Relaxed structures: Tl

In pure Tl, every Tl atom was replaced by Al, In or Au. Each began in the structure of Tl, and the atoms and the lattice relaxed within its symmetry.

Tl (Im-3m), relaxed in PBE (Quantum ESPRESSO):
{"group": "Im-3m", "cell": {"a": 3.972}, "sites": [["Tl", "2a", 0, 0, 0]]}

In (Im-3m), relaxed in PBE (Quantum ESPRESSO):
{"group": "Im-3m", "cell": {"a": 3.809}, "sites": [["In", "2a", 0, 0, 0]]}
